Relaxed structures from a DFT study of As on In's site in InP (F-43m)

They can include metastable forms and reference structures, such as a clean host or a free molecule. Learned potentials proposed many of the starting structures, and made any amorphous part.

A periodic cell (AsIn26P27, charge +2), relaxed in HSE06:
54
Lattice="-8.8286 0 8.8286 0 8.8286 8.8286 -8.8286 8.8286 0" pbc="T T T"
In -2.952 2.957 0.056
In -5.878 5.879 0.061
In -5.878 2.945 2.949
In -2.949 0.062 2.95
In -0.057 2.958 2.952
In -8.768 5.879 2.953
In -2.95 5.879 2.951
In -5.876 8.774 2.954
P -4.412 4.406 4.416
P -7.357 7.358 4.435
P -10.29 10.294 4.433
In -5.878 0.064 5.878
In -2.947 2.947 5.881
In -8.772 2.957 5.876
In -11.769 5.901 5.89
In -5.877 5.878 5.879
In -0.059 5.881 5.878
In -8.827 8.829 5.908
In -2.954 8.775 5.873
In -5.898 11.772 5.896
P -7.362 4.431 7.363
P -10.3 7.356 7.358
P -4.431 7.36 7.359
P -13.224 10.294 7.368
P -7.356 10.298 7.358
P -10.294 13.22 7.363
As -8.827 0.001 8.828
In -5.878 2.956 8.772
In -8.829 5.912 8.828
In -2.95 5.881 8.77
In -11.751 8.829 8.831
In -5.906 8.83 8.827
In -8.828 11.752 8.829
P -16.278 10.203 10.209
P -10.204 16.277 10.208
P -10.295 4.431 10.295
P -13.224 7.359 10.301
P -7.356 7.356 10.3
P -10.3 10.298 10.301
P -4.429 10.293 10.291
P -13.239 13.247 10.305
P -7.359 13.218 10.299
In -8.83 8.829 11.749
In -5.889 5.901 11.767
In -11.763 11.771 11.759
P -10.298 7.36 13.225
P -13.244 10.312 13.243
P -7.366 10.294 13.226
P -16.178 13.248 13.247
P -10.307 13.247 13.239
P -13.242 16.187 13.244
P -13.247 13.248 16.18
P -10.205 10.203 16.28
P -16.277 16.276 16.281

A periodic cell (AsIn26P27), relaxed in HSE06:
54
Lattice="-8.8286 0 8.8286 0 8.8286 8.8286 -8.8286 8.8286 0" pbc="T T T"
In -2.901 2.915 0.055
In -0.028 2.935 2.932
In -5.902 3.029 2.929
In -3.008 0.032 3.015
P -4.408 4.456 4.422
P -7.379 7.374 4.415
P -10.317 10.326 4.44
In -5.811 0.03 5.824
In -8.775 2.914 5.927
In -2.918 3.019 5.908
In -11.756 5.865 5.901
In -5.884 5.931 5.884
In -2.89 8.806 5.939
In -8.835 8.856 5.896
P -13.214 10.327 7.339
P -7.345 4.442 7.363
P -10.298 7.364 7.359
P -4.415 7.366 7.388
P -7.358 10.316 7.369
P -10.276 13.311 7.382
In -5.894 2.936 8.799
In -8.822 5.912 8.834
In -11.761 8.856 8.823
In -5.887 8.857 8.845
In -8.825 11.805 8.833
In -11.79 14.73 8.884
As -8.789 17.54 8.868
P -16.265 10.271 10.216
P -10.292 4.443 10.312
P -13.238 7.372 10.279
P -7.346 7.365 10.312
P -10.287 10.315 10.3
P -4.436 10.327 10.334
P -13.261 13.203 10.312
P -7.374 13.315 10.282
P -10.407 16.238 10.391
In -14.737 8.828 11.746
In -11.771 5.929 11.775
In -8.812 8.857 11.773
In -11.771 11.763 11.79
In -14.718 14.702 11.768
In -8.884 14.739 11.79
P -10.266 7.365 13.245
P -7.322 10.325 13.225
P -16.173 13.202 13.225
P -13.223 10.26 13.263
P -10.285 13.194 13.286
P -13.235 16.136 13.251
In -14.695 11.762 14.715
In -17.599 14.73 14.698
P -16.09 16.238 16.085
P -13.198 13.192 16.201
P -10.168 10.215 16.321
In -14.692 14.737 17.604

A periodic cell (AsIn26P27, charge -1, net moment 1 μB), relaxed in HSE06:
54
Lattice="-8.8286 0 8.8286 0 8.8286 8.8286 -8.8286 8.8286 0" pbc="T T T"
As -8.46 8.368 0.358
In -5.918 3.026 2.912
In -8.884 5.918 2.969
P -4.424 4.467 4.403
P -7.372 7.386 4.416
P -10.334 10.333 4.411
In -2.936 3.022 5.888
In -5.898 5.932 5.89
In -8.849 8.868 5.876
P -7.372 4.43 7.339
P -10.314 7.37 7.342
P -13.241 10.338 7.324
P -4.413 7.388 7.362
P -7.369 10.33 7.354
P -10.296 13.324 7.363
In -5.922 2.947 8.803
In -14.68 5.912 8.778
In -8.839 5.901 8.819
In -11.778 8.869 8.807
In -5.892 8.863 8.83
In -8.837 11.825 8.82
In -2.981 5.924 8.877
P -10.316 4.426 10.287
P -13.236 7.384 10.286
P -7.364 7.371 10.296
P -16.193 10.277 10.281
P -10.303 10.331 10.289
P -4.44 10.359 10.292
P -13.268 13.209 10.301
P -7.382 13.328 10.276
P -10.428 16.199 10.42
In -8.851 2.939 11.731
In -11.762 5.931 11.761
In -5.903 5.878 11.759
In -14.698 8.857 11.784
In -8.828 8.864 11.768
In -3.033 8.873 11.796
In -11.778 11.783 11.799
P -10.293 7.387 13.249
P -7.367 10.361 13.221
P -16.188 13.207 13.221
P -13.259 16.167 13.231
P -13.195 10.271 13.291
P -10.284 13.205 13.288
In -5.859 8.88 14.628
In -8.78 5.926 14.684
In -14.687 11.782 14.709
In -11.781 14.701 14.704
In -11.66 8.89 14.828
In -8.883 11.699 14.806
P -16.055 16.199 16.067
P -13.195 13.201 16.202
P -10.077 10.124 16.412
In -11.681 11.696 17.606

A periodic cell (AsIn26P27, charge -2), relaxed in HSE06:
54
Lattice="-8.8286 0 8.8286 0 8.8286 8.8286 -8.8286 8.8286 0" pbc="T T T"
In -5.951 3.065 2.886
In -3.051 0.094 3.01
P -7.434 7.422 4.338
P -4.452 4.506 4.377
P -10.327 10.402 4.399
In -5.802 0.069 5.781
In -5.927 6.005 5.839
In -2.947 3.075 5.878
In -8.863 8.896 5.856
P -7.39 4.472 7.286
P -10.317 7.392 7.338
P -4.423 7.403 7.347
P -7.365 10.333 7.35
P -13.25 10.397 7.325
P -10.3 13.366 7.353
As -0.521 7.973 8.349
P -9.117 1.405 8.555
In -5.933 3.042 8.795
In -8.839 5.912 8.814
In -5.901 8.835 8.824
In -11.797 8.896 8.796
In -8.863 11.829 8.795
In -3.09 5.873 8.883
P -16.354 10.408 10.136
P -13.31 7.425 10.233
P -7.416 13.363 10.235
P -10.362 4.487 10.283
P -7.346 7.345 10.31
P -10.301 10.329 10.296
P -4.455 10.362 10.275
P -13.254 13.149 10.365
P -10.578 16.209 10.399
In -8.847 3.057 11.733
In -11.811 6.016 11.746
In -14.774 8.945 11.715
In -8.825 8.835 11.762
In -14.689 14.706 11.788
In -8.97 14.761 11.751
In -11.782 11.701 11.895
P -10.293 7.403 13.25
P -7.371 10.351 13.213
P -16.109 13.164 13.243
P -10.236 13.147 13.324
P -13.199 16.157 13.266
P -13.126 10.106 13.36
In -8.748 5.893 14.595
In -14.586 11.701 14.705
In -11.747 14.642 14.731
In -8.908 11.533 14.943
In -11.311 8.912 15.175
P -16.073 16.228 15.948
P -13.147 13.144 16.248
In -14.715 14.759 17.519
In -11.533 11.55 17.601

A periodic cell (AsIn26P27, charge -4), relaxed in HSE06:
54
Lattice="-8.8286 0 8.8286 0 8.8286 8.8286 -8.8286 8.8286 0" pbc="T T T"
In -3.058 0.165 2.939
P -4.435 4.491 4.393
P -7.387 7.436 4.366
P -10.304 10.411 4.37
In -5.882 0.14 5.775
In -8.86 8.905 5.849
In -2.941 3.028 5.886
In -5.88 6.011 5.873
In -9.123 2.837 6.343
P -7.365 4.517 7.318
P -10.326 7.404 7.328
P -13.282 10.404 7.346
P -7.347 10.351 7.34
P -10.305 13.317 7.35
P -4.384 7.434 7.362
In -11.306 2.838 8.535
In -8.816 5.959 8.838
In -11.806 8.901 8.797
In -8.842 11.829 8.817
As -8.899 16.267 8.797
In -6.037 2.98 8.863
In -3.009 5.914 8.87
In -5.832 8.912 8.851
P -16.508 10.232 9.976
P -4.359 10.503 10.191
P -10.335 4.521 10.293
P -13.289 7.434 10.273
P -7.335 7.437 10.321
P -10.314 10.345 10.31
P -13.293 13.179 10.309
P -7.394 13.359 10.262
P -10.601 16.103 10.557
In -8.786 2.989 11.62
In -14.864 9.012 11.621
In -5.941 11.856 11.722
In -5.873 5.903 11.773
In -11.78 6.013 11.781
In -8.803 8.91 11.829
In -8.927 14.735 11.831
In -11.823 11.765 11.864
P -16.162 13.186 13.193
P -13.247 16.256 13.227
P -10.287 7.43 13.279
P -13.175 10.139 13.309
P -7.458 10.491 13.309
P -10.269 13.166 13.327
In -8.77 5.915 14.653
In -14.613 11.767 14.664
In -11.802 14.698 14.679
In -11.387 9.021 15.096
P -15.954 16.128 15.924
P -13.153 13.17 16.218
P -9.455 9.599 17.043
In -14.655 14.736 17.555

A periodic cell (AsIn26P27, charge -3, net moment 1 μB), relaxed in HSE06:
54
Lattice="-8.8286 0 8.8286 0 8.8286 8.8286 -8.8286 8.8286 0" pbc="T T T"
In -3.09 0.141 2.955
P -4.462 4.499 4.367
P -7.429 7.414 4.35
P -10.339 10.399 4.385
In -5.865 0.129 5.743
In -8.869 8.899 5.85
In -2.955 3.072 5.873
In -5.918 5.994 5.857
P -7.395 4.482 7.305
P -10.328 7.394 7.327
P -7.366 10.341 7.34
P -13.267 10.396 7.319
P -10.309 13.365 7.346
P -4.416 7.4 7.354
As -9.194 16.581 8.478
P -9.046 1.198 8.617
In -5.943 3.042 8.801
In -8.832 5.935 8.824
In -11.805 8.897 8.792
In -5.872 8.868 8.826
In -8.871 11.832 8.79
In -3.094 5.877 8.894
P -13.305 7.416 10.235
P -16.309 10.386 10.175
P -4.412 10.451 10.194
P -7.434 13.383 10.224
P -10.349 4.487 10.265
P -7.343 7.393 10.31
P -10.315 10.337 10.297
P -13.269 13.153 10.369
P -10.603 16.184 10.445
In -8.852 3.046 11.715
In -11.798 5.994 11.742
In -14.751 8.935 11.738
In -5.971 11.89 11.689
In -8.827 8.864 11.787
In -14.703 14.728 11.78
In -8.987 14.755 11.766
In -11.805 11.705 11.904
P -10.294 7.391 13.242
P -7.454 10.443 13.249
P -16.111 13.155 13.218
P -13.233 16.217 13.244
P -10.26 13.162 13.323
P -13.116 10.088 13.371
In -8.751 5.88 14.57
In -14.581 11.704 14.683
In -11.786 14.665 14.702
In -9.062 11.575 15.092
In -11.208 8.868 15.265
P -16.04 16.192 15.9
P -13.165 13.164 16.229
In -11.386 11.584 17.423
In -14.718 14.756 17.504

A periodic cell (AsIn26P27, charge +2), relaxed in DD-RSH-CAM:
54
Lattice="-8.8286 0 8.8286 0 8.8286 8.8286 -8.8286 8.8286 0" pbc="T T T"
In -2.945 2.951 0.053
In -5.883 5.884 0.058
In -2.94 0.057 2.943
In -5.877 2.944 2.949
In -0.056 2.951 2.946
In -2.949 5.878 2.949
In -5.882 8.78 2.949
In -8.772 5.882 2.951
P -4.414 4.408 4.415
P -7.357 7.36 4.437
P -10.29 10.293 4.437
In -5.883 0.059 5.884
In -2.948 2.95 5.881
In -8.773 2.95 5.882
In -11.772 5.899 5.887
In -5.877 5.878 5.881
In -0.052 5.889 5.883
In -8.828 8.828 5.91
In -2.948 8.781 5.878
In -5.897 11.771 5.894
P -7.365 4.435 7.365
P -10.303 7.354 7.355
P -4.431 7.362 7.359
P -13.222 10.294 7.368
P -7.356 10.298 7.357
P -10.292 13.222 7.363
As -8.828 0.003 8.83
In -5.885 2.95 8.774
In -8.828 5.917 8.829
In -2.945 5.887 8.775
In -11.749 8.827 8.83
In -5.909 8.828 8.826
In -8.828 11.751 8.829
P -16.28 10.204 10.206
P -10.201 16.275 10.208
P -10.292 4.434 10.292
P -13.223 7.361 10.3
P -7.353 7.355 10.303
P -10.3 10.297 10.301
P -4.431 10.291 10.289
P -13.239 13.246 10.301
P -7.361 13.217 10.298
In -8.83 8.827 11.748
In -5.886 5.897 11.77
In -11.763 11.771 11.759
P -10.298 7.361 13.223
P -13.243 10.311 13.242
P -7.366 10.291 13.223
P -16.184 13.247 13.246
P -10.305 13.245 13.241
P -13.241 16.196 13.242
P -13.248 13.246 16.184
P -10.203 10.203 16.282
P -16.278 16.28 16.285

A periodic cell (AsIn26P27), relaxed in DD-RSH-CAM:
54
Lattice="-8.8286 0 8.8286 0 8.8286 8.8286 -8.8286 8.8286 0" pbc="T T T"
In -2.901 2.915 0.055
In -0.028 2.935 2.932
In -5.902 3.029 2.929
In -3.008 0.032 3.015
P -4.408 4.456 4.422
P -7.379 7.374 4.415
P -10.317 10.326 4.44
In -5.811 0.03 5.824
In -8.775 2.914 5.927
In -2.918 3.019 5.908
In -11.756 5.865 5.901
In -5.884 5.931 5.884
In -2.89 8.806 5.939
In -8.835 8.856 5.896
P -13.214 10.327 7.339
P -7.345 4.442 7.363
P -10.298 7.364 7.359
P -4.415 7.366 7.388
P -7.358 10.316 7.369
P -10.276 13.311 7.382
In -5.894 2.936 8.799
In -8.822 5.912 8.834
In -11.761 8.856 8.823
In -5.887 8.857 8.845
In -8.825 11.805 8.833
In -11.79 14.73 8.884
As -8.789 17.54 8.868
P -16.265 10.271 10.216
P -10.292 4.443 10.312
P -13.238 7.372 10.279
P -7.346 7.365 10.312
P -10.287 10.315 10.3
P -4.436 10.327 10.334
P -13.261 13.203 10.312
P -7.374 13.315 10.282
P -10.407 16.238 10.391
In -14.737 8.828 11.746
In -11.771 5.929 11.775
In -8.812 8.857 11.773
In -11.771 11.763 11.79
In -14.718 14.702 11.768
In -8.884 14.739 11.79
P -10.266 7.365 13.245
P -7.322 10.325 13.225
P -16.173 13.202 13.225
P -13.223 10.26 13.263
P -10.285 13.194 13.286
P -13.235 16.136 13.251
In -14.695 11.762 14.715
In -17.599 14.73 14.698
P -16.09 16.238 16.085
P -13.198 13.192 16.201
P -10.168 10.215 16.321
In -14.692 14.737 17.604

A periodic cell (AsIn26P27, charge -1, net moment 1 μB), relaxed in DD-RSH-CAM:
54
Lattice="-8.8286 0 8.8286 0 8.8286 8.8286 -8.8286 8.8286 0" pbc="T T T"
As -8.448 8.358 0.37
In -5.918 3.024 2.912
P -4.422 4.459 4.406
P -7.375 7.387 4.412
P -10.33 10.331 4.413
In -2.932 3.017 5.891
In -5.895 5.932 5.885
In -8.847 8.865 5.879
P -7.371 4.434 7.335
P -10.313 7.371 7.344
P -13.237 10.336 7.326
P -4.413 7.389 7.363
P -7.368 10.33 7.354
P -10.294 13.322 7.365
In -5.923 2.945 8.8
In -14.687 5.914 8.778
In -8.837 5.902 8.82
In -11.776 8.866 8.81
In -5.892 8.861 8.831
In -8.836 11.821 8.821
In -2.977 5.923 8.874
P -10.319 4.431 10.286
P -13.238 7.384 10.285
P -7.364 7.371 10.294
P -16.203 10.272 10.271
P -10.302 10.331 10.291
P -4.44 10.361 10.29
P -13.273 13.212 10.296
P -7.383 13.326 10.274
P -10.419 16.209 10.408
In -8.853 2.938 11.729
In -11.765 5.93 11.766
In -5.904 5.879 11.758
In -14.703 8.856 11.779
In -8.826 8.862 11.768
In -3.03 8.875 11.794
In -11.779 11.786 11.796
In -8.884 14.748 11.791
P -10.292 7.39 13.25
P -7.369 10.363 13.221
P -16.192 13.21 13.218
P -13.26 16.169 13.231
P -13.196 10.273 13.288
P -10.281 13.206 13.289
In -5.861 8.883 14.631
In -8.782 5.926 14.688
In -14.69 11.784 14.708
In -11.78 14.703 14.706
In -11.659 8.895 14.83
In -8.887 11.695 14.811
P -16.067 16.209 16.077
P -13.195 13.203 16.205
P -10.07 10.115 16.419
In -11.677 11.693 17.602

A periodic cell (AsIn26P27, charge -2), relaxed in DD-RSH-CAM:
54
Lattice="-8.8286 0 8.8286 0 8.8286 8.8286 -8.8286 8.8286 0" pbc="T T T"
In -5.953 3.068 2.884
In -3.053 0.1 3.011
P -7.434 7.424 4.334
P -4.451 4.506 4.377
P -10.324 10.406 4.398
In -5.801 0.074 5.778
In -5.928 6.007 5.836
In -2.945 3.077 5.88
In -8.863 8.896 5.855
P -7.394 4.47 7.278
P -10.318 7.392 7.337
P -4.421 7.407 7.342
P -7.364 10.335 7.349
P -13.25 10.401 7.327
P -10.299 13.373 7.354
As -0.521 7.965 8.35
P -9.114 1.393 8.558
In -5.938 3.042 8.796
In -8.841 5.909 8.813
In -5.902 8.835 8.824
In -11.798 8.896 8.797
In -8.864 11.829 8.794
In -3.092 5.875 8.883
P -16.354 10.398 10.136
P -13.314 7.427 10.233
P -7.418 13.367 10.233
P -10.37 4.485 10.279
P -7.346 7.344 10.31
P -10.302 10.331 10.297
P -4.455 10.368 10.27
P -13.252 13.144 10.367
P -10.576 16.217 10.396
In -8.846 3.057 11.728
In -11.813 6.018 11.745
In -14.772 8.948 11.717
In -8.973 14.762 11.749
In -8.825 8.835 11.762
In -14.688 14.705 11.789
In -11.782 11.698 11.901
P -7.376 10.357 13.214
P -16.107 13.16 13.246
P -10.298 7.407 13.252
P -10.228 13.144 13.326
P -13.196 16.156 13.268
P -13.117 10.094 13.368
In -8.747 5.896 14.594
In -14.579 11.698 14.705
In -11.746 14.637 14.732
In -8.917 11.525 14.949
In -11.306 8.914 15.18
P -16.077 16.237 15.952
P -13.144 13.14 16.255
In -14.716 14.76 17.516
In -11.526 11.542 17.592

A periodic cell (AsIn26P27, charge -4), relaxed in DD-RSH-CAM:
54
Lattice="-8.8286 0 8.8286 0 8.8286 8.8286 -8.8286 8.8286 0" pbc="T T T"
In -3.062 0.174 2.938
P -4.435 4.488 4.393
P -7.384 7.439 4.363
P -10.301 10.415 4.367
In -5.883 0.148 5.772
In -8.86 8.905 5.849
In -2.94 3.026 5.887
In -5.878 6.012 5.87
In -9.122 2.829 6.347
P -7.365 4.515 7.31
P -10.327 7.401 7.327
P -13.285 10.408 7.35
P -7.345 10.351 7.339
P -4.381 7.439 7.357
P -10.304 13.319 7.35
In -11.303 2.83 8.536
In -8.816 5.954 8.837
In -11.807 8.901 8.796
In -8.842 11.827 8.817
As -8.899 16.261 8.798
In -6.044 2.978 8.866
In -3.009 5.916 8.869
In -5.831 8.913 8.851
P -16.515 10.218 9.969
P -4.359 10.514 10.184
P -10.342 4.519 10.293
P -13.292 7.438 10.276
P -7.335 7.436 10.32
P -10.316 10.345 10.312
P -13.292 13.177 10.307
P -7.395 13.361 10.261
P -10.599 16.11 10.558
In -8.782 2.987 11.612
In -14.866 9.018 11.619
In -5.943 11.857 11.72
In -5.872 5.902 11.773
In -11.782 6.015 11.783
In -8.803 8.912 11.83
In -8.926 14.736 11.831
In -11.824 11.764 11.869
P -16.163 13.184 13.195
P -13.245 16.257 13.228
P -10.291 7.434 13.283
P -13.171 10.129 13.313
P -7.464 10.502 13.31
P -10.26 13.16 13.331
In -8.77 5.917 14.654
In -14.608 11.765 14.663
In -11.802 14.693 14.678
In -11.385 9.024 15.098
P -15.955 16.135 15.927
P -13.149 13.165 16.227
P -9.456 9.592 17.043
In -14.654 14.737 17.556

A periodic cell (AsIn26P27, charge -3, net moment 1 μB), relaxed in DD-RSH-CAM:
54
Lattice="-8.8286 0 8.8286 0 8.8286 8.8286 -8.8286 8.8286 0" pbc="T T T"
In -3.095 0.148 2.954
P -7.428 7.415 4.346
P -4.463 4.496 4.367
P -10.337 10.402 4.384
In -5.865 0.136 5.739
In -8.868 8.899 5.849
In -2.953 3.073 5.875
In -5.917 5.996 5.853
P -7.398 4.48 7.295
P -10.329 7.393 7.327
P -4.412 7.406 7.349
P -7.365 10.343 7.339
P -13.268 10.399 7.32
P -10.309 13.371 7.346
As -9.193 16.576 8.479
P -9.046 1.192 8.617
In -5.948 3.041 8.8
In -8.833 5.931 8.822
In -11.806 8.896 8.793
In -5.872 8.87 8.826
In -8.872 11.833 8.789
In -3.097 5.878 8.894
P -13.31 7.417 10.236
P -16.311 10.378 10.173
P -4.412 10.461 10.188
P -7.436 13.387 10.222
P -10.358 4.485 10.262
P -7.345 7.392 10.309
P -10.317 10.339 10.298
P -13.269 13.147 10.372
P -10.603 16.192 10.442
In -8.852 3.046 11.71
In -11.801 5.995 11.743
In -14.748 8.94 11.742
In -5.974 11.892 11.686
In -8.826 8.866 11.788
In -14.702 14.728 11.781
In -8.989 14.756 11.764
In -11.804 11.701 11.912
P -10.299 7.397 13.245
P -7.46 10.452 13.249
P -16.108 13.149 13.219
P -13.23 16.217 13.247
P -10.251 13.157 13.326
P -13.103 10.073 13.384
In -8.75 5.881 14.568
In -14.574 11.7 14.683
In -11.784 14.658 14.703
In -9.066 11.568 15.096
In -11.202 8.868 15.272
P -16.043 16.2 15.901
P -13.162 13.158 16.238
In -11.381 11.578 17.419
In -14.72 14.757 17.501

A periodic cell (AsIn26P27, charge +1, net moment 1 μB), relaxed in HSE06:
54
Lattice="-8.8286 0 8.8286 0 8.8286 8.8286 -8.8286 8.8286 0" pbc="T T T"
In -2.933 2.934 0.049
In -0.043 2.943 2.939
In -5.896 2.97 2.933
In -8.825 5.889 2.95
In -2.954 5.893 2.946
In -5.896 8.804 2.931
In -2.973 0.034 2.968
P -4.415 4.415 4.413
P -7.365 7.359 4.418
P -10.303 10.298 4.43
In -5.859 0.033 5.855
In -8.78 2.935 5.895
In -2.937 2.965 5.89
In -11.765 5.884 5.892
In -5.882 5.892 5.873
In -8.827 8.835 5.895
In -2.927 8.792 5.901
In -5.883 11.767 5.885
P -7.358 4.43 7.359
P -10.301 7.358 7.355
P -4.425 7.356 7.362
P -13.226 10.298 7.353
P -7.356 10.302 7.355
P -10.289 13.251 7.366
In -5.889 2.943 8.784
In -14.705 5.888 8.831
In -8.83 5.906 8.827
In -2.957 5.885 8.816
In -11.761 8.835 8.829
In -5.899 8.835 8.824
In -8.829 11.767 8.826
As -8.818 17.62 8.839
P -16.27 10.244 10.213
P -10.297 4.431 10.3
P -13.238 7.359 10.292
P -7.356 7.358 10.3
P -10.3 10.301 10.299
P -4.435 10.299 10.304
P -13.25 13.224 10.303
P -7.37 13.254 10.286
P -10.31 16.241 10.295
In -5.893 5.887 11.763
In -8.832 8.834 11.758
In -11.771 11.766 11.772
P -10.294 7.355 13.233
P -13.236 10.282 13.249
P -7.353 10.298 13.223
P -16.182 13.223 13.234
P -13.241 16.161 13.242
P -10.298 13.219 13.256
In -8.837 5.886 14.699
P -13.227 13.218 16.189
P -16.186 16.239 16.176
P -10.196 10.216 16.291

A periodic cell (AsIn26P27, charge +1, net moment 1 μB), relaxed in DD-RSH-CAM:
54
Lattice="-8.8286 0 8.8286 0 8.8286 8.8286 -8.8286 8.8286 0" pbc="T T T"
In -2.932 2.932 0.051
In -0.044 2.942 2.938
In -5.897 2.971 2.933
In -2.956 5.891 2.947
In -5.9 8.805 2.93
In -2.975 0.033 2.97
In -8.829 5.891 2.95
P -4.415 4.413 4.414
P -7.366 7.359 4.418
P -10.303 10.298 4.431
In -5.86 0.035 5.856
In -8.78 2.932 5.898
In -2.936 2.966 5.892
In -11.766 5.883 5.893
In -5.882 5.892 5.873
In -8.828 8.834 5.896
In -2.925 8.793 5.905
In -5.884 11.766 5.887
P -7.358 4.432 7.359
P -10.302 7.358 7.356
P -4.425 7.355 7.363
P -13.224 10.299 7.355
P -7.358 10.302 7.356
P -10.289 13.252 7.369
In -5.891 2.942 8.784
In -14.708 5.89 8.832
In -8.83 5.905 8.827
In -2.958 5.887 8.821
In -11.761 8.834 8.831
In -5.9 8.833 8.825
In -8.831 11.766 8.828
As -8.817 17.615 8.84
P -16.279 10.238 10.204
P -10.297 4.431 10.3
P -13.239 7.36 10.293
P -7.357 7.358 10.301
P -10.302 10.303 10.302
P -4.437 10.298 10.304
P -13.253 13.223 10.304
P -7.373 13.256 10.287
P -10.307 16.249 10.291
In -5.894 5.886 11.764
In -8.834 8.834 11.758
In -11.773 11.767 11.775
P -10.295 7.355 13.233
P -7.354 10.299 13.221
P -16.182 13.224 13.236
P -13.244 16.161 13.245
P -13.237 10.281 13.25
P -10.298 13.218 13.259
In -8.838 5.887 14.702
P -13.228 13.219 16.19
P -16.194 16.251 16.184
P -10.187 10.209 16.301

A periodic cell (AsIn26P27, charge +1, atomic moments summing to 0.5 μB), relaxed in r2SCAN+rVV10:
54
Lattice="-8.8286 0 8.8286 0 8.8286 8.8286 -8.8286 8.8286 0" pbc="T T T"
In -2.932 2.934 0.052
In -0.045 2.943 2.938
In -5.897 2.971 2.933
In -2.957 5.895 2.949
In -5.897 8.804 2.933
In -2.973 0.034 2.969
In -8.829 5.889 2.953
P -4.415 4.411 4.415
P -7.366 7.358 4.418
P -10.303 10.296 4.431
In -5.86 0.034 5.857
In -8.78 2.934 5.897
In -2.936 2.965 5.892
In -11.765 5.885 5.894
In -5.881 5.894 5.872
In -8.827 8.835 5.896
In -2.928 8.794 5.902
In -5.884 11.766 5.887
P -7.358 4.432 7.359
P -10.301 7.358 7.357
P -4.424 7.355 7.362
P -13.225 10.297 7.354
P -7.358 10.302 7.357
P -10.29 13.251 7.368
In -5.891 2.944 8.783
In -14.706 5.889 8.831
In -8.83 5.906 8.828
In -2.96 5.886 8.82
In -11.761 8.836 8.831
In -5.9 8.835 8.825
In -8.831 11.769 8.829
As -8.818 17.621 8.839
P -16.263 10.25 10.22
P -10.298 4.433 10.301
P -13.239 7.359 10.293
P -7.358 7.358 10.301
P -10.301 10.302 10.301
P -4.435 10.297 10.305
P -13.253 13.221 10.303
P -7.371 13.255 10.288
P -10.316 16.233 10.3
In -5.895 5.888 11.763
In -8.834 8.835 11.759
In -11.773 11.767 11.774
P -10.295 7.354 13.235
P -13.237 10.281 13.25
P -7.353 10.297 13.223
P -16.182 13.222 13.234
P -13.243 16.16 13.245
P -10.299 13.216 13.259
In -8.838 5.886 14.7
P -13.227 13.217 16.19
P -16.186 16.236 16.176
P -10.202 10.221 16.286
